Relaxed structures: Cu3SbS4

In Cu3SbS4, one Sb atom in 4 was replaced by Ru or Hf. All runs used one cell of 32 atoms, in which the atoms and the lattice relaxed.

Ru substituting for Sb in Cu3SbS4 (Pmn21), 1 in 4, relaxed in r2SCAN:
32
Lattice="0 -6.484 -6.2256 0 6.491 -6.2329 7.4803 0.0035 -6.2293" pbc="T T T"
S 5.705 -2.217 -13.288
S 3.736 1.193 -13.295
Sb 3.734 -1.077 -12.458
Cu 5.678 2.105 -12.46
Cu 5.61 -4.316 -12.362
S 5.52 2.243 -10.197
S 5.648 -4.329 -10.11
S 0 -1.014 -10.112
S 1.832 2.158 -10.113
S 3.747 -1.083 -10.025
S 3.733 5.405 -10.029
Ru 0 1.094 -9.386
Cu 3.777 -5.368 -9.345
Cu 5.607 -2.201 -9.339
Cu 1.828 -2.12 -9.344
Cu 3.703 1.119 -9.349
Cu 1.873 4.286 -9.343
Cu 5.652 4.367 -9.348
S 1.776 -2.221 -7.059
S 5.709 -2.24 -7.056
S 0 1.088 -7.144
S 3.744 1.19 -7.065
S 1.771 4.247 -7.06
S 0 -5.408 -6.905
Sb 3.746 -1.08 -6.229
Cu 0 -0.994 -6.238
Cu 1.802 2.102 -6.231
Cu 1.87 -4.319 -6.133
Cu 0 5.383 -6.139
S 0 -1.165 -3.969
S 1.96 2.239 -3.968
Sb 0 1.085 -3.096

Ru substituting for Sb in Cu3SbS4 (Pmn21), 1 in 4, relaxed in PBEsol:
32
Lattice="0 -6.4218 -6.1789 0 6.4272 -6.1844 7.424 0.0027 -6.1817" pbc="T T T"
S 5.699 -2.211 -13.203
S 3.705 1.219 -13.202
Sb 3.708 -1.071 -12.364
Cu 5.63 2.074 -12.368
Cu 5.569 -4.274 -12.272
S 5.449 2.235 -10.14
S 5.603 -4.283 -10.033
S 0 -1.02 -10.04
S 1.821 2.141 -10.035
S 3.718 -1.063 -9.905
S 3.706 5.361 -9.907
Cu 3.741 -5.311 -9.272
Cu 5.565 -2.166 -9.265
Cu 1.82 -2.106 -9.275
Ru 0 1.076 -9.32
Cu 3.683 1.114 -9.275
Cu 1.859 4.258 -9.268
Cu 5.604 4.318 -9.278
S 0 1.072 -7.093
S 1.725 -2.214 -7.021
S 5.697 -2.242 -7.013
S 3.719 1.217 -7.02
S 1.727 4.182 -7.016
S 0 -5.368 -6.807
Sb 3.716 -1.074 -6.182
Cu 0 -0.987 -6.182
Cu 1.794 2.072 -6.187
Cu 1.855 -4.276 -6.091
Cu 0 5.319 -6.096
S 1.975 2.232 -3.958
S 0 -1.185 -3.948
Sb 0 1.078 -3.063

Ru substituting for Sb in Cu3SbS4 (Pmn21), 1 in 4, relaxed in HSE06:
32
Lattice="0 -6.5377 -6.2518 0 6.5546 -6.2693 7.5316 0.0084 -6.2606" pbc="T T T"
S 5.7 -2.203 -13.323
S 3.764 1.144 -13.338
Sb 3.759 -1.088 -12.528
Cu 5.71 2.133 -12.514
Cu 5.642 -4.35 -12.424
S 0 -0.949 -10.153
S 5.608 2.245 -10.211
S 3.766 5.431 -10.155
S 5.698 -4.381 -10.141
S 3.765 -1.115 -10.146
S 1.834 2.165 -10.15
Cu 3.804 -5.455 -9.391
Cu 5.646 -2.213 -9.386
Cu 1.828 -2.123 -9.388
Ru 0 1.141 -9.438
Cu 3.728 1.091 -9.4
Cu 1.886 4.333 -9.395
Cu 5.704 4.423 -9.397
S 0 1.136 -7.218
S 1.831 -2.211 -7.063
S 5.708 -2.229 -7.068
S 3.767 1.136 -7.077
S 1.824 4.317 -7.077
S 0 -5.419 -7.001
Sb 3.773 -1.097 -6.268
Cu 0 -0.951 -6.281
Cu 1.821 2.124 -6.253
Cu 1.89 -4.358 -6.163
Cu 0 5.482 -6.18
S 0 -1.12 -3.974
S 1.924 2.236 -3.951
Sb 0 1.094 -3.122

Ru substituting for Sb in Cu3SbS4 (Pmn21), 1 in 4, relaxed in HSE12s:
32
Lattice="0 -6.5575 -6.2606 0 6.5841 -6.2883 7.5542 0.0133 -6.2745" pbc="T T T"
S 3.776 1.13 -13.358
S 5.699 -2.194 -13.34
Sb 3.77 -1.087 -12.557
Cu 5.723 2.151 -12.544
Cu 5.659 -4.358 -12.45
S 5.731 -4.393 -10.153
S 3.772 -1.121 -10.194
S 0 -0.923 -10.169
S 1.824 2.178 -10.167
S 5.644 2.246 -10.223
S 3.782 5.449 -10.208
Ru 0 1.157 -9.458
Cu 3.824 -5.479 -9.41
Cu 5.666 -2.208 -9.406
Cu 1.828 -2.125 -9.408
Cu 3.73 1.091 -9.424
Cu 1.888 4.363 -9.42
Cu 5.726 4.446 -9.422
S 0 1.154 -7.249
S 1.855 -2.207 -7.066
S 5.705 -2.222 -7.072
S 3.779 1.117 -7.083
S 1.849 4.349 -7.085
S 0 -5.429 -7.038
Sb 3.784 -1.1 -6.283
Cu 0 -0.941 -6.302
Cu 1.831 2.138 -6.27
Cu 1.896 -4.372 -6.175
Cu 0 5.519 -6.198
S 0 -1.085 -3.972
S 1.91 2.233 -3.949
Sb 0 1.109 -3.131

Hf substituting for Sb in Cu3SbS4 (Pmn21), 1 in 4, relaxed in r2SCAN:
32
Lattice="0 -6.5306 -6.2711 0 6.5349 -6.2756 7.5346 0.0022 -6.2733" pbc="T T T"
S 5.74 -2.236 -13.39
S 3.768 1.196 -13.386
Cu 5.661 -4.356 -12.536
Sb 3.769 -1.082 -12.535
Cu 5.656 2.174 -12.529
S 5.572 -4.3 -10.247
S 0 -1.155 -10.241
S 1.962 2.233 -10.25
S 5.555 2.236 -10.241
S 3.774 -1.089 -10.098
S 3.76 5.444 -10.1
Cu 3.784 -5.454 -9.374
Cu 1.896 -2.152 -9.391
Cu 5.662 -2.174 -9.388
Hf 0 1.108 -9.42
Cu 3.751 1.079 -9.377
Cu 1.872 4.359 -9.39
Cu 5.639 4.381 -9.393
S 1.795 -2.239 -7.117
S 5.735 -2.242 -7.113
S 3.767 1.194 -7.112
S 1.8 4.291 -7.116
S 0 -5.449 -6.975
S 0 1.101 -7.007
Cu 1.873 -4.359 -6.263
Cu 0 -1.085 -6.276
Sb 3.766 -1.084 -6.262
Cu 1.879 2.172 -6.255
Cu 0 5.426 -6.253
S 0 -1.177 -3.982
S 1.98 2.234 -3.968
Sb 0 1.102 -3.149

Hf substituting for Sb in Cu3SbS4 (Pmn21), 1 in 4, relaxed in PBEsol:
32
Lattice="0 -6.4682 -6.218 0 6.4736 -6.2236 7.4756 0.0027 -6.2208" pbc="T T T"
S 5.721 -2.229 -13.289
S 3.738 1.223 -13.283
Cu 5.616 -4.317 -12.433
Sb 3.74 -1.068 -12.43
Cu 5.611 2.152 -12.424
S 5.516 -4.254 -10.168
S 0 -1.161 -10.159
S 1.96 2.217 -10.171
S 5.486 2.231 -10.168
S 3.749 -1.077 -9.976
S 3.726 5.394 -9.979
Cu 3.751 -5.4 -9.298
Cu 5.624 -2.152 -9.31
Cu 1.881 -2.13 -9.314
Hf 0 1.099 -9.339
Cu 3.724 1.071 -9.301
Cu 1.851 4.319 -9.312
Cu 5.594 4.341 -9.317
S 1.754 -2.232 -7.068
S 5.718 -2.234 -7.063
S 3.737 1.22 -7.063
S 1.758 4.237 -7.066
S 0 -5.402 -6.88
S 0 1.088 -6.928
Cu 1.859 -4.32 -6.212
Cu 0 -1.075 -6.226
Sb 3.736 -1.071 -6.209
Cu 1.864 2.149 -6.203
Cu 0 5.375 -6.2
S 0 -1.194 -3.965
S 1.99 2.228 -3.947
Sb 0 1.093 -3.122

Hf substituting for Sb in Cu3SbS4 (Pmn21), 1 in 4, relaxed in HSE06:
32
Lattice="0 -6.5915 -6.3079 0 6.5911 -6.3074 7.5779 -0.0002 -6.3077" pbc="T T T"
S 5.73 -2.229 -13.438
S 3.796 1.133 -13.445
Cu 5.679 -4.405 -12.606
Sb 3.79 -1.103 -12.616
Cu 5.688 2.174 -12.571
S 5.624 -4.347 -10.3
S 0 -1.135 -10.3
S 1.954 2.244 -10.3
S 5.622 2.228 -10.252
S 3.786 -1.118 -10.229
S 3.791 5.473 -10.228
Hf 0 1.119 -9.465
Cu 3.826 -5.532 -9.444
Cu 1.888 -2.164 -9.449
Cu 5.681 -2.198 -9.447
Cu 3.752 1.06 -9.444
Cu 1.897 4.393 -9.447
Cu 5.69 4.427 -9.449
S 0 -5.479 -7.086
S 1.848 -2.229 -7.131
S 5.715 -2.25 -7.13
S 0 1.138 -7.056
S 3.782 1.134 -7.137
S 1.863 4.341 -7.13
Cu 1.899 -4.404 -6.299
Sb 3.788 -1.102 -6.308
Cu 0 -1.049 -6.299
Cu 1.89 2.174 -6.264
Cu 0 5.494 -6.294
S 0 -1.14 -3.969
S 1.956 2.228 -3.944
Sb 0 1.11 -3.169

Hf substituting for Sb in Cu3SbS4 (Pmn21), 1 in 4, relaxed in HSE12s:
32
Lattice="0 -6.6147 -6.3242 0 6.6129 -6.3223 7.6003 -0.0009 -6.3232" pbc="T T T"
S 5.726 -2.226 -13.463
S 3.808 1.107 -13.472
Cu 5.69 -4.422 -12.632
Sb 3.802 -1.111 -12.649
Cu 5.705 2.175 -12.601
S 5.649 -4.365 -10.319
S 0 -1.125 -10.32
S 3.792 -1.127 -10.282
S 1.952 2.249 -10.318
S 5.661 2.221 -10.266
S 3.808 5.487 -10.281
Cu 3.839 -5.553 -9.476
Cu 1.885 -2.175 -9.478
Cu 5.692 -2.205 -9.476
Hf 0 1.126 -9.489
Cu 3.762 1.06 -9.475
Cu 1.908 4.409 -9.475
Cu 5.715 4.438 -9.478
S 0 -5.491 -7.122
S 1.874 -2.225 -7.139
S 5.708 -2.248 -7.139
S 3.792 1.107 -7.149
S 0 1.15 -7.085
S 1.892 4.366 -7.138
Cu 1.911 -4.421 -6.309
Sb 3.798 -1.11 -6.326
Cu 0 -1.039 -6.314
Cu 1.895 2.176 -6.278
Cu 0 5.517 -6.306
S 0 -1.119 -3.966
S 1.939 2.222 -3.943
Sb 0 1.112 -3.171
